AlInGa2O6 (P-3m1)

This crystal was built from InGaS3 (P63/mmc; itself made from InGaO3 by substitution) by replacing S by O, then replacing 50% of the In by Al in an ordered pattern.

How was it computed?
Structure relaxed by PBE in the program Quantum ESPRESSO. Also run on that structure: G0W0@PBE (VASP). Relaxed separately: the machine-learned potential MACE-MPA-0.

Computing times, on virtual CPUs of a shared server
Method | k-points | One run
PBE (Quantum ESPRESSO) | 9×9×2 | not given
r2SCAN (GPAW) | 9×9×2 | 4.5 min on 2 CPUs
HSE06@PBE (GPAW) | 5×5×1 | 70 s on 2 CPUs
G0W0@PBE (VASP) | 4×4×1 | not given
MACE-MPA-0 | n/a | under 1 s on 1 CPU
One run is the wall time to compute the 10-atom cell from scratch, at fixed geometry with those k-points, plus any analysis of its bands, orbitals and charges, which differs between methods.

The G0W0@PBE gap is rough, as its k-mesh is coarse. A review of the runs doubts the band gap from HSE06@PBE (GPAW), as the step to a band edge, which was taken from another method's bands, may not hold here.

Where are the atoms?
The crystal is trigonal (P-3m1). Its primitive cell in POSCAR format:
AlInGa2O6
1.0
1.6218 0 2.809
-3.2436 0 0
0 -12.1017 0
O Ga Al In
6 2 1 1
Direct
0.3333 0.6667 0.4268
0.6667 0.3333 0.9066
0.6667 0.3333 0.5732
0.3333 0.6667 0.0934
0 0 0.2606
0 0 0.7394
0.6667 0.3333 0.7397
0.3333 0.6667 0.2603
0 0 0.5
0 0 0

What is known of its stability?
At 0 K, PBE in the program VASP finds no imaginary vibration at the zone centre.

What does the calculation predict?
Property | Method and value
Band gap (eV) | PBE gives 2.02, G0W0@PBE gives 3.54
Formation energy (eV/atom) | PBE gives −1.912, MACE-MPA-0 gives −2.122
Volume per atom (Å³) | PBE gives 11.03, MACE-MPA-0 gives 11.02
Bulk modulus (GPa) | MACE-MPA-0 gives 175
Harmonic-mean electron mass (m_e) | PBE gives 0.236

In PBE the gap is nearly direct; the valence edge is mainly O p; the conduction edge is mainly Ga s and O s.